Relaxed structures: Cd2Zn4S3Te3

In Cd2Zn4S3Te3, a fraction x of the Te atoms was replaced by Se. Every composition used one cell of 12 atoms with 3 of these sites, and the atoms and the lattice relaxed.

Cd2Zn4S3Te2Se (Cm), relaxed in PBE:
{"group": "Cm", "cell": {"a": 13.85, "b": 4.166, "c": 11.817, "beta": 115.59}, "sites": [["Cd", "2a", 0.1582, 0.5, 0.5569], ["Cd", "2a", 0.321, 0, 0.9261], ["S", "2a", 0.1575, 0, 0.9687], ["S", "2a", 0.1694, 0, 0.4395], ["S", "2a", 0.3346, 0.5, 0.295], ["Se", "2a", 0.4946, 0, 0.6189], ["Te", "2a", 0.0094, 0.5, 0.1438], ["Te", "2a", 0.3383, 0.5, 0.7828], ["Zn", "2a", 0.0154, 0, 0.7534], ["Zn", "2a", 0.1774, 0.5, 0.0899], ["Zn", "2a", 0.327, 0, 0.4053], ["Zn", "2a", 0.4972, 0.5, 0.2696]]}

Cd2Zn4S3TeSe2 (Cm), relaxed in PBE:
{"group": "Cm", "cell": {"a": 13.664, "b": 4.104, "c": 11.66, "beta": 115.39}, "sites": [["Cd", "2a", 0.1596, 0.5, 0.5562], ["Cd", "2a", 0.3272, 0, 0.9403], ["S", "2a", 0.1557, 0, 0.9725], ["S", "2a", 0.1687, 0, 0.4332], ["S", "2a", 0.3352, 0.5, 0.2893], ["Se", "2a", 0.0101, 0.5, 0.1462], ["Se", "2a", 0.4942, 0, 0.6184], ["Te", "2a", 0.338, 0.5, 0.7881], ["Zn", "2a", 0.0153, 0, 0.7549], ["Zn", "2a", 0.1689, 0.5, 0.0918], ["Zn", "2a", 0.3291, 0, 0.4017], ["Zn", "2a", 0.4982, 0.5, 0.2574]]}

Cd2Zn4S3Se3 (Cm), relaxed in PBE:
{"group": "Cm", "cell": {"a": 13.482, "b": 4.051, "c": 11.535, "beta": 115.48}, "sites": [["Cd", "2a", 0.165, 0.5, 0.5678], ["Cd", "2a", 0.3273, 0, 0.9262], ["S", "2a", 0.157, 0, 0.9684], ["S", "2a", 0.1692, 0, 0.4383], ["S", "2a", 0.3355, 0.5, 0.2897], ["Se", "2a", 0.0086, 0.5, 0.1408], ["Se", "2a", 0.3383, 0.5, 0.7888], ["Se", "2a", 0.493, 0, 0.6227], ["Zn", "2a", 0.007, 0, 0.7574], ["Zn", "2a", 0.1703, 0.5, 0.0895], ["Zn", "2a", 0.3295, 0, 0.4033], ["Zn", "2a", 0.4992, 0.5, 0.2571]]}
